Relaxed structures: SrRuFeO6

Films of SrRuFeO6 with (11-20) faces were cut to different thicknesses. Each has the bulk's composition, and bare surfaces. The in-plane lattice was held at the bulk's, and all atoms relaxed.

SrRuFeO6 (P312), spin-polarized, relaxed in HSE06:
{"group": "P312", "cell": {"a": 4.994, "c": 5.427}, "sites": [["Fe", "1b", 0, 0, 0.5], ["O", "6l", 0.3202, 0.0349, 0.308], ["Ru", "1f", "2/3", "1/3", 0.5], ["Sr", "1c", "1/3", "2/3", 0]]}

The (11-20) surface of SrRuFeO6 (P312), 5.0 Å film, spin-polarized, relaxed in r2SCAN:
18
Lattice="5.4243 0 0 0 8.6788 0 0 0 17.5356" pbc="T T F"
O 2.141 2.173 5.783
O 1.843 5.887 7.035
Ru 2.461 1.486 7.246
O 1.318 8.596 7.318
O 3.679 0.072 7.469
Fe 2.513 7.263 7.721
O 3.795 2.595 8.019
Sr 0.134 4.527 8.202
O 1.479 2.116 8.742
O 3.945 6.455 8.794
Sr 5.29 0.188 9.334
O 1.629 6.934 9.516
Fe 2.911 2.924 9.814
O 1.746 4.411 10.066
O 4.106 4.257 10.218
Ru 2.963 5.825 10.289
O 3.582 1.548 10.5
O 3.283 6.513 11.753

The (11-20) surface of SrRuFeO6 (P312), 5.0 Å film, spin-polarized, relaxed in PBEsol:
18
Lattice="5.228 0 0 0 8.7294 0 0 0 17.5356" pbc="T T F"
O 1.9 2.1 5.767
O 1.795 5.928 7.117
Ru 2.3 1.485 7.257
O 1.231 8.587 7.322
O 3.555 0.122 7.518
Fe 2.439 7.335 7.781
O 3.566 2.722 7.927
Sr 0.112 4.502 8.124
O 1.333 2.136 8.743
O 3.895 6.501 8.793
Sr 5.116 0.137 9.412
O 1.662 7.087 9.608
Fe 2.789 2.97 9.755
O 1.673 4.486 10.018
O 3.997 4.222 10.213
Ru 2.928 5.85 10.278
O 3.433 1.564 10.419
O 3.328 6.465 11.768

The (11-20) surface of SrRuFeO6 (P312), 5.0 Å film, spin-polarized, relaxed in r2SCAN+rVV10:
18
Lattice="5.3855 0 0 0 8.6559 0 0 0 17.5356" pbc="T T F"
O 2.088 2.176 5.791
O 1.847 5.858 7.044
Ru 2.425 1.485 7.25
O 1.296 8.563 7.321
O 3.656 0.082 7.468
Fe 2.505 7.245 7.722
O 3.753 2.603 8.015
Sr 0.134 4.498 8.185
O 1.445 2.113 8.746
O 3.941 6.441 8.789
Sr 5.251 0.171 9.35
O 1.632 6.931 9.521
Fe 2.881 2.917 9.813
O 1.73 4.41 10.068
O 4.09 4.235 10.214
Ru 2.96 5.813 10.286
O 3.539 1.53 10.491
O 3.298 6.503 11.744

The (11-20) surface of SrRuFeO6 (P312), 5.0 Å film, spin-polarized, relaxed in HSE06:
18
Lattice="5.4268 0 0 0 8.6479 0 0 0 17.5356" pbc="T T F"
O 2.248 2.201 5.824
O 1.827 5.893 6.946
Ru 2.509 1.474 7.257
O 1.331 8.607 7.312
O 3.683 0.04 7.444
Fe 2.49 7.217 7.686
O 3.861 2.499 8.098
Sr 0.148 4.574 8.256
O 1.533 2.087 8.746
O 3.894 6.41 8.79
Sr 5.278 0.25 9.279
O 1.566 6.823 9.438
Fe 2.937 2.893 9.85
O 1.744 4.364 10.091
O 4.095 4.283 10.223
Ru 2.918 5.798 10.279
O 3.6 1.569 10.589
O 3.179 6.525 11.712

The (11-20) surface of SrRuFeO6 (P312), 7.6 Å film, spin-polarized, relaxed in r2SCAN:
27
Lattice="5.4243 0 0 0 8.6788 0 0 0 20.0556" pbc="T T F"
O 3.824 2.076 6.276
O 1.177 6.385 6.594
O 1.574 0.314 7.317
Fe 2.285 7.266 7.487
Ru 3.091 1.398 7.601
Sr 0.141 4.667 7.966
O 3.757 8.351 7.982
O 3.246 5.82 8.125
O 1.898 2.669 8.351
O 3.927 1.845 9.23
O 1.345 6.842 9.316
O 3.958 4.331 9.928
Sr 0 0.064 10.028
Fe 2.712 2.997 10.028
Ru 2.712 5.835 10.028
O 1.466 4.331 10.128
O 4.08 6.842 10.74
O 1.497 1.845 10.826
O 3.526 2.669 11.704
O 2.178 5.82 11.931
Sr 5.283 4.667 12.089
O 1.667 8.351 12.074
Ru 2.334 1.398 12.455
Fe 3.139 7.266 12.568
O 3.851 0.314 12.739
O 4.247 6.385 13.462
O 1.601 2.076 13.78

The (11-20) surface of SrRuFeO6 (P312), 7.6 Å film, spin-polarized, relaxed in PBEsol (doubtful):
27
Lattice="5.228 0 0 0 8.7294 0 0 0 20.0556" pbc="T T F"
O 3.512 1.957 6.201
O 1.004 6.48 6.575
O 1.354 0.28 7.455
Fe 2.093 7.299 7.548
Ru 2.879 1.37 7.623
Sr 0.127 4.728 7.968
O 3.062 5.84 8.073
O 3.542 8.399 8.076
O 1.732 2.661 8.395
O 3.824 1.93 9.145
O 1.215 6.864 9.298
O 3.791 4.387 9.945
Sr 0 0.133 10.028
Fe 2.614 3.03 10.028
Ru 2.614 5.928 10.028
O 1.437 4.387 10.11
O 4.013 6.864 10.758
O 1.404 1.93 10.91
O 3.496 2.661 11.661
O 2.166 5.84 11.983
O 1.686 8.399 11.979
Sr 5.101 4.728 12.088
Ru 2.349 1.37 12.433
Fe 3.135 7.299 12.507
O 3.874 0.28 12.601
O 4.224 6.48 13.481
O 1.716 1.957 13.855

The (11-20) surface of SrRuFeO6 (P312), 7.6 Å film, spin-polarized, relaxed in r2SCAN+rVV10:
27
Lattice="5.3855 0 0 0 8.6559 0 0 0 20.0556" pbc="T T F"
O 3.809 2.067 6.283
O 1.146 6.377 6.594
O 1.547 0.318 7.335
Fe 2.258 7.247 7.492
Ru 3.071 1.395 7.608
Sr 0.138 4.645 7.964
O 3.73 8.324 7.995
O 3.212 5.794 8.12
O 1.881 2.67 8.351
O 3.909 1.847 9.233
O 1.324 6.821 9.315
O 3.94 4.321 9.924
Sr 0 0.064 10.028
Fe 2.693 2.994 10.028
Ru 2.693 5.819 10.028
O 1.446 4.321 10.132
O 4.062 6.821 10.74
O 1.476 1.847 10.822
O 3.504 2.67 11.704
O 2.174 5.794 11.935
Sr 5.247 4.645 12.091
O 1.655 8.324 12.06
Ru 2.315 1.395 12.448
Fe 3.128 7.247 12.564
O 3.838 0.318 12.721
O 4.239 6.377 13.462
O 1.577 2.067 13.772

The (11-20) surface of SrRuFeO6 (P312), 10.1 Å film, spin-polarized, relaxed in r2SCAN:
36
Lattice="5.4243 0 0 0 8.6788 0 0 0 22.5756" pbc="T T F"
O 1.654 2.209 5.944
O 1.376 5.908 6.964
O 0.984 8.518 7.345
Ru 2.033 1.434 7.36
O 3.325 0.096 7.498
Fe 2.225 7.179 7.647
Sr 5.088 4.417 7.992
O 3.271 2.652 8.21
O 3.616 6.29 8.481
O 1.097 1.94 8.895
Sr 4.954 8.58 9.429
O 1.509 4.477 9.498
O 1.513 7.078 9.571
Fe 2.451 2.983 9.838
O 3.726 4.247 10.285
Ru 2.677 5.864 10.271
O 3.387 1.484 10.556
O 3.869 7.093 11.142
O 1.555 2.754 11.434
O 2.037 5.823 12.02
Ru 2.747 1.524 12.305
O 1.698 8.586 12.291
Fe 2.973 7.322 12.737
O 3.912 2.738 13.005
O 3.915 0.138 13.078
Sr 0.47 4.241 13.147
O 4.328 6.28 13.681
O 1.809 1.95 14.095
O 2.154 6.991 14.366
Sr 0.337 0.078 14.584
Fe 3.199 2.84 14.928
O 2.099 4.436 15.078
O 4.441 4.178 15.231
Ru 3.391 5.774 15.216
O 4.048 1.569 15.612
O 3.77 6.548 16.632

The (11-20) surface of SrRuFeO6 (P312), 10.1 Å film, spin-polarized, relaxed in r2SCAN+rVV10:
36
Lattice="5.3855 0 0 0 8.6559 0 0 0 22.5756" pbc="T T F"
O 1.658 2.192 5.941
O 1.41 5.881 6.984
Ru 2.032 1.43 7.365
O 0.992 8.486 7.363
O 3.333 0.103 7.522
Fe 2.243 7.16 7.673
Sr 5.074 4.392 7.988
O 3.259 2.657 8.211
O 3.639 6.277 8.504
O 1.081 1.952 8.886
O 1.515 4.481 9.502
Sr 4.951 8.564 9.469
O 1.544 7.078 9.592
Fe 2.438 2.977 9.836
O 3.729 4.219 10.305
Ru 2.695 5.847 10.283
O 3.347 1.469 10.546
O 3.881 7.066 11.167
O 1.504 2.738 11.408
O 2.039 5.797 12.029
Ru 2.69 1.519 12.292
O 1.657 8.547 12.271
Fe 2.947 7.305 12.739
O 3.842 2.75 12.983
O 3.871 0.153 13.073
Sr 0.435 4.236 13.107
O 4.305 6.28 13.69
O 1.747 1.949 14.072
O 2.127 6.985 14.365
Sr 0.311 0.064 14.587
Fe 3.143 2.832 14.903
O 2.053 4.431 15.054
O 4.393 4.158 15.212
Ru 3.354 5.757 15.211
O 3.976 1.554 15.592
O 3.727 6.52 16.635

The (11-20) surface of SrRuFeO6 (P312), 10.1 Å film, spin-polarized, relaxed in HSE06:
36
Lattice="5.4268 0 0 0 8.6479 0 0 0 22.5756" pbc="T T F"
O 1.665 2.224 5.974
O 1.387 5.904 6.917
O 0.978 8.51 7.347
Ru 2.025 1.438 7.365
O 3.312 0.106 7.476
Fe 2.22 7.157 7.606
Sr 5.068 4.426 8.007
O 3.26 2.629 8.243
O 3.57 6.267 8.496
O 1.096 1.907 8.902
Sr 4.934 8.543 9.391
O 1.46 4.45 9.528
O 1.451 6.975 9.538
Fe 2.415 2.962 9.84
O 3.683 4.284 10.243
Ru 2.625 5.838 10.274
O 3.424 1.457 10.599
O 3.815 7.079 11.105
O 1.612 2.755 11.471
O 2.002 5.78 11.976
Ru 2.802 1.514 12.301
O 1.744 8.608 12.332
Fe 3.012 7.286 12.736
O 3.967 0.126 13.048
O 3.976 2.651 13.038
Sr 0.493 4.219 13.185
O 4.331 6.231 13.674
O 1.856 1.943 14.08
O 2.167 6.953 14.333
Sr 0.358 0.102 14.569
Fe 3.207 2.833 14.969
O 2.115 4.43 15.1
O 4.448 4.186 15.228
Ru 3.402 5.762 15.211
O 4.04 1.58 15.659
O 3.762 6.548 16.602
